Relaxed structures: Y3Sc2In3N8

One point defect at a time was put into Y3Sc2In3N8: N vacancy (site 4 of 8); N vacancy (site 8 of 8); Y-on-In antisite (site 3 of 3). The perfect cell has 32 atoms. Its lattice was held, and the atoms relaxed.

Y3Sc2In3N8 (Cm), relaxed in r2SCAN:
{"group": "Cm", "cell": {"a": 21.692, "b": 3.35, "c": 5.776, "beta": 95.2}, "sites": [["In", "2a", 0.249, 0.5, 0.2537], ["In", "2a", 0.2512, 0, 0.7494], ["In", "2a", 0.3779, 0.5, 0.6256], ["N", "2a", 0.0584, 0, 0.6862], ["N", "2a", 0.0585, 0.5, 0.184], ["N", "2a", 0.1882, 0.5, 0.5612], ["N", "2a", 0.189, 0, 0.0641], ["N", "2a", 0.3117, 0.5, 0.9345], ["N", "2a", 0.313, 0, 0.4478], ["N", "2a", 0.4416, 0, 0.8115], ["N", "2a", 0.4416, 0.5, 0.3102], ["Sc", "2a", 0.4982, 0, 0.5003], ["Sc", "2a", 0.4992, 0.5, 0.9981], ["Y", "2a", 0.1239, 0, 0.3748], ["Y", "2a", 0.125, 0.5, 0.8743], ["Y", "2a", 0.3738, 0, 0.1243]]}

Y3Sc2In3N8 (Cm), relaxed in PBEsol:
{"group": "Cm", "cell": {"a": 21.552, "b": 3.335, "c": 5.746, "beta": 95.22}, "sites": [["In", "2a", 0.2487, 0.5, 0.2536], ["In", "2a", 0.251, 0, 0.7496], ["In", "2a", 0.3785, 0.5, 0.6257], ["N", "2a", 0.0583, 0, 0.6855], ["N", "2a", 0.0586, 0.5, 0.1842], ["N", "2a", 0.1877, 0.5, 0.5611], ["N", "2a", 0.1884, 0, 0.0636], ["N", "2a", 0.3119, 0.5, 0.9355], ["N", "2a", 0.3131, 0, 0.4484], ["N", "2a", 0.442, 0.5, 0.3084], ["N", "2a", 0.4422, 0, 0.8129], ["Sc", "2a", 0.4984, 0, 0.4999], ["Sc", "2a", 0.4991, 0.5, 0.9983], ["Y", "2a", 0.1238, 0, 0.3747], ["Y", "2a", 0.1248, 0.5, 0.8742], ["Y", "2a", 0.3736, 0, 0.1244]]}

Y3Sc2In3N8 (Cm), relaxed in r2SCAN+D3(BJ):
{"group": "Cm", "cell": {"a": 21.613, "b": 3.338, "c": 5.755, "beta": 95.2}, "sites": [["In", "2a", 0.2492, 0.5, 0.2536], ["In", "2a", 0.2512, 0, 0.7495], ["In", "2a", 0.3779, 0.5, 0.6256], ["N", "2a", 0.0583, 0, 0.6862], ["N", "2a", 0.0585, 0.5, 0.184], ["N", "2a", 0.1883, 0.5, 0.5613], ["N", "2a", 0.1891, 0, 0.0641], ["N", "2a", 0.3117, 0.5, 0.9343], ["N", "2a", 0.313, 0, 0.4478], ["N", "2a", 0.4416, 0, 0.8116], ["N", "2a", 0.4416, 0.5, 0.3102], ["Sc", "2a", 0.4982, 0, 0.5002], ["Sc", "2a", 0.4991, 0.5, 0.998], ["Y", "2a", 0.1239, 0, 0.3748], ["Y", "2a", 0.125, 0.5, 0.8744], ["Y", "2a", 0.3738, 0, 0.1243]]}

A neutral N vacancy (site 4 of 8) in Y3Sc2In3N8 (Cm), 32-atom cell, relaxed in r2SCAN:
31
Lattice="-0.5144 -3.3498 5.7533 0.5144 -3.3498 -5.7533 10.8461 1.6749 -0.0166" pbc="T T T"
Sc 0.536 -3.341 -5.729
N 9.922 -1.676 -3.949
In 2.958 -3.353 -3.604
Sc 0.26 -5.024 -2.867
Sc 0.292 -1.677 -2.879
N 4.28 -1.658 -2.603
Y 8.387 -1.639 -2.132
N 1.438 -3.347 -1.783
In 5.594 -3.349 -1.522
N 9.659 -3.349 -1.073
N 9.658 0.001 -1.063
Y 2.78 -5.022 -0.736
Y 2.776 -1.678 -0.73
N 6.786 -5.052 -0.365
N 6.786 -1.65 -0.365
Sc 0.02 -3.361 0.025
N 4.091 -3.35 0.327
N 4.068 0.001 0.375
Y 8.079 -3.35 0.721
Y 8.124 0 0.686
N 1.179 -5.021 1.085
N 1.185 -1.677 1.087
In 5.234 -4.994 1.406
In 5.236 -1.705 1.406
N 9.405 -1.673 1.804
In 2.424 -3.346 2.156
N 6.531 -3.35 2.535
N 3.767 -1.691 3.153
Y 7.875 -1.711 3.621
N 0.918 -3.352 3.975
In 5.047 -3.35 4.29

A neutral N vacancy (site 4 of 8) in Y3Sc2In3N8 (Cm), 32-atom cell, relaxed in PBEsol:
31
Lattice="-0.5127 -3.3346 5.7228 0.5127 -3.3346 -5.7228 10.7757 1.6673 -0.0195" pbc="T T T"
Sc 0.535 -3.327 -5.699
N 9.86 -1.669 -3.926
In 2.928 -3.338 -3.585
Sc 0.286 -1.669 -2.86
Sc 0.255 -5.002 -2.848
N 4.248 -1.647 -2.595
Y 8.335 -1.631 -2.122
N 1.419 -3.332 -1.763
In 5.569 -3.334 -1.525
N 9.595 -3.334 -1.071
N 9.591 0.001 -1.06
Y 2.765 -4.998 -0.732
Y 2.761 -1.671 -0.727
N 6.756 -5.03 -0.363
N 6.757 -1.641 -0.363
Sc 0.021 -3.345 0.024
N 4.068 -3.335 0.314
N 4.038 0 0.366
Y 8.032 -3.335 0.717
Y 8.074 0 0.684
N 1.158 -4.998 1.071
N 1.165 -1.669 1.073
In 5.207 -4.975 1.396
In 5.207 -1.696 1.395
N 9.345 -1.665 1.797
In 2.397 -3.331 2.145
N 6.501 -3.334 2.522
N 3.737 -1.686 3.131
Y 7.824 -1.703 3.601
N 0.901 -3.337 3.964
In 5.02 -3.335 4.265

A neutral N vacancy (site 4 of 8) in Y3Sc2In3N8 (Cm), 32-atom cell, relaxed in r2SCAN+D3(BJ):
31
Lattice="-0.5129 -3.3378 5.7325 0.5129 -3.3378 -5.7325 10.8064 1.6689 -0.0172" pbc="T T T"
Sc 0.535 -3.329 -5.709
N 9.886 -1.671 -3.936
In 2.946 -3.341 -3.59
Sc 0.26 -5.007 -2.857
Sc 0.291 -1.669 -2.868
N 4.266 -1.654 -2.591
Y 8.356 -1.635 -2.128
N 1.433 -3.336 -1.778
In 5.572 -3.337 -1.517
N 9.625 -3.337 -1.071
N 9.624 0 -1.061
Y 2.77 -5.003 -0.731
Y 2.767 -1.672 -0.726
N 6.759 -5.031 -0.367
N 6.758 -1.645 -0.367
Sc 0.019 -3.347 0.024
N 4.075 -3.338 0.332
N 4.053 0 0.376
Y 8.051 -3.338 0.717
Y 8.091 0 0.684
N 1.175 -5.004 1.08
N 1.18 -1.671 1.082
In 5.22 -4.98 1.404
In 5.222 -1.695 1.404
N 9.373 -1.668 1.795
In 2.417 -3.334 2.146
N 6.506 -3.338 2.524
N 3.755 -1.684 3.144
Y 7.843 -1.703 3.605
N 0.914 -3.34 3.959
In 5.025 -3.338 4.274

A neutral N vacancy (site 8 of 8) in Y3Sc2In3N8 (Cm), 32-atom cell, relaxed in r2SCAN:
31
Lattice="-0.5144 -3.3498 5.7533 0.5144 -3.3498 -5.7533 10.8461 1.6749 -0.0166" pbc="T T T"
N 9.921 -1.673 -3.966
In 2.947 -3.346 -3.6
N 7.055 -3.341 -3.257
N 4.276 -1.674 -2.596
Y 8.395 -1.676 -2.203
N 1.445 -3.352 -1.791
In 5.559 -3.344 -1.467
N 9.658 -3.343 -1.076
N 9.664 -0.005 -1.079
Y 2.779 -5.022 -0.719
Y 2.772 -1.678 -0.722
N 6.786 -5.026 -0.369
Sc 10.831 -1.679 -0.011
Sc 0.023 0 0.002
N 4.061 -3.343 0.375
N 4.064 -0.006 0.375
Y 8.113 -3.388 0.732
Y 8.113 0.038 0.733
N 1.176 -5.024 1.081
N 1.186 -1.67 1.092
In 5.259 -5.025 1.429
In 5.234 -1.674 1.455
N 9.411 -1.676 1.783
In 2.435 -3.352 2.147
N 6.537 -3.362 2.497
Sc -0.224 -5.017 2.878
Sc -0.218 -1.686 2.88
N 3.802 -1.674 3.195
Y 7.847 -1.676 3.583
N 0.92 -3.345 3.965
In 5.042 -3.354 4.286

A neutral N vacancy (site 8 of 8) in Y3Sc2In3N8 (Cm), 32-atom cell, relaxed in PBEsol:
31
Lattice="-0.5127 -3.3346 5.7228 0.5127 -3.3346 -5.7228 10.7757 1.6673 -0.0195" pbc="T T T"
N 9.855 -1.665 -3.944
In 2.92 -3.331 -3.582
N 7.023 -3.324 -3.24
Sc 0.285 -1.66 -2.858
N 4.246 -1.666 -2.586
Y 8.344 -1.669 -2.192
N 1.427 -3.337 -1.773
In 5.532 -3.325 -1.458
N 9.594 -3.327 -1.074
N 9.601 -0.005 -1.076
Y 2.765 -4.999 -0.716
Y 2.754 -1.671 -0.72
N 6.756 -5.004 -0.364
Sc 10.764 -1.672 -0.014
Sc 0.024 0 0.003
N 4.031 -3.328 0.366
N 4.034 -0.006 0.366
Y 8.063 -3.372 0.727
Y 8.063 0.037 0.728
N 1.154 -5.002 1.066
N 1.164 -1.662 1.078
In 5.23 -5.002 1.419
In 5.208 -1.667 1.44
N 9.351 -1.668 1.773
In 2.409 -3.336 2.134
N 6.507 -3.348 2.483
Sc -0.222 -1.679 2.868
N 3.777 -1.666 3.175
Y 7.799 -1.668 3.563
N 0.903 -3.33 3.952
In 5.016 -3.342 4.264

A neutral N vacancy (site 8 of 8) in Y3Sc2In3N8 (Cm), 32-atom cell, relaxed in r2SCAN+D3(BJ):
31
Lattice="-0.5129 -3.3378 5.7325 0.5129 -3.3378 -5.7325 10.8064 1.6689 -0.0172" pbc="T T T"
N 9.886 -1.669 -3.952
In 2.937 -3.336 -3.587
N 7.027 -3.328 -3.245
N 4.262 -1.668 -2.585
Y 8.362 -1.67 -2.194
N 1.438 -3.34 -1.785
In 5.539 -3.329 -1.46
N 9.626 -3.332 -1.074
N 9.629 -0.005 -1.074
Y 2.77 -5.004 -0.717
Y 2.761 -1.672 -0.72
N 6.759 -5.008 -0.368
Sc 10.794 -1.672 -0.011
Sc 0.023 0.002 0.003
N 4.047 -3.332 0.374
N 4.049 -0.006 0.373
Y 8.081 -3.374 0.728
Y 8.083 0.036 0.729
N 1.172 -5.008 1.077
N 1.182 -1.666 1.087
In 5.241 -5.007 1.423
In 5.22 -1.668 1.447
N 9.377 -1.67 1.776
In 2.426 -3.339 2.139
N 6.512 -3.348 2.488
Sc -0.223 -4.998 2.867
Sc -0.219 -1.678 2.87
N 3.787 -1.668 3.182
Y 7.818 -1.669 3.57
N 0.916 -3.335 3.95
In 5.023 -3.344 4.272

A neutral Y-on-In antisite (site 3 of 3) in Y3Sc2In3N8 (Cm), 32-atom cell, relaxed in r2SCAN:
32
Lattice="-0.5144 -3.3498 5.7533 0.5144 -3.3498 -5.7533 10.8461 1.6749 -0.0166" pbc="T T T"
Sc 0.521 -3.351 -5.736
N 9.945 -1.671 -3.961
In 2.942 -3.35 -3.593
N 7.097 -3.351 -3.235
Sc 0.303 -1.67 -2.877
N 4.246 -1.646 -2.587
Y 8.383 -1.673 -2.173
N 1.423 -3.35 -1.779
Y 5.518 -3.349 -1.506
N 9.681 -3.348 -1.072
N 9.684 -0.002 -1.075
Y 2.755 -5.041 -0.699
Y 2.755 -1.658 -0.699
N 6.818 -5.015 -0.388
N 6.816 -1.684 -0.387
Sc 0.016 -3.349 0.021
N 4.009 -3.35 0.351
N 4.072 0 0.38
Y 8.095 -3.35 0.711
Y 8.084 0 0.706
N 1.163 -5.032 1.088
N 1.16 -1.668 1.087
In 5.279 -5.018 1.422
In 5.279 -1.681 1.422
N 9.438 -1.678 1.792
In 2.489 -3.35 2.154
N 6.523 -3.349 2.503
Sc -0.213 -1.68 2.876
N 3.732 -1.704 3.166
Y 7.865 -1.678 3.58
N 0.894 -3.349 3.981
In 5.073 -3.35 4.294

A neutral Y-on-In antisite (site 3 of 3) in Y3Sc2In3N8 (Cm), 32-atom cell, relaxed in PBEsol:
32
Lattice="-0.5127 -3.3346 5.7228 0.5127 -3.3346 -5.7228 10.7757 1.6673 -0.0195" pbc="T T T"
Sc 0.52 -3.335 -5.706
N 9.884 -1.665 -3.94
In 2.912 -3.335 -3.572
N 7.063 -3.336 -3.213
Sc 0.298 -1.662 -2.859
N 4.216 -1.64 -2.573
Y 8.332 -1.666 -2.163
N 1.405 -3.335 -1.759
Y 5.483 -3.334 -1.506
In 5.56 0 -1.452
N 9.618 -3.333 -1.07
N 9.62 -0.002 -1.072
Y 2.738 -5.019 -0.693
Y 2.738 -1.65 -0.693
N 6.785 -4.986 -0.39
N 6.783 -1.683 -0.389
Sc 0.017 -3.333 0.021
N 3.981 -3.335 0.333
N 4.045 0 0.374
Y 8.046 -3.335 0.704
Y 8.036 0 0.699
N 1.142 -5.008 1.076
N 1.14 -1.661 1.075
In 5.251 -4.995 1.411
In 5.251 -1.674 1.41
N 9.379 -1.67 1.782
In 2.463 -3.335 2.142
N 6.489 -3.334 2.488
Sc -0.217 -1.673 2.863
N 3.703 -1.695 3.149
Y 7.816 -1.67 3.559
N 0.877 -3.334 3.969

A neutral Y-on-In antisite (site 3 of 3) in Y3Sc2In3N8 (Cm), 32-atom cell, relaxed in r2SCAN+D3(BJ):
32
Lattice="-0.5129 -3.3378 5.7325 0.5129 -3.3378 -5.7325 10.8064 1.6689 -0.0172" pbc="T T T"
Sc 0.521 -3.338 -5.715
N 9.91 -1.665 -3.947
In 2.932 -3.338 -3.581
N 7.071 -3.339 -3.224
Sc 0.302 -1.664 -2.866
N 4.23 -1.64 -2.578
Y 8.352 -1.666 -2.165
N 1.418 -3.338 -1.773
Y 5.496 -3.337 -1.501
N 9.647 -3.336 -1.069
N 9.65 -0.002 -1.072
Y 2.745 -5.023 -0.697
Y 2.746 -1.652 -0.697
N 6.792 -4.998 -0.387
N 6.79 -1.678 -0.386
Sc 0.017 -3.337 0.021
N 3.995 -3.338 0.351
N 4.057 0 0.38
Y 8.066 -3.338 0.708
Y 8.056 0 0.703
N 1.159 -5.013 1.083
N 1.156 -1.662 1.083
In 5.261 -5 1.417
In 5.261 -1.676 1.416
N 9.405 -1.672 1.785
In 2.476 -3.338 2.145
N 6.499 -3.337 2.494
Sc -0.213 -1.674 2.866
N 3.717 -1.698 3.154
Y 7.836 -1.672 3.567
N 0.89 -3.337 3.965
In 5.051 -3.338 4.278
